Relaxed structures: TaAsI

In TaAsI, every I atom was replaced by Cl or Br. Each began in the structure of TaAsI, and the atoms and the lattice relaxed within its symmetry.

TaAsBr (P-6m2), held on the lattice of TaAsI, relaxed in PBE+D3(BJ) (VASP):
{"group": "P-6m2", "cell": {"a": 3.538, "c": 12.387}, "sites": [["As", "2g", 0, 0, 0.1343], ["Br", "2h", "1/3", "2/3", 0.3574], ["Ta", "1e", "2/3", "1/3", 0], ["Ta", "1f", "2/3", "1/3", 0.5]]}
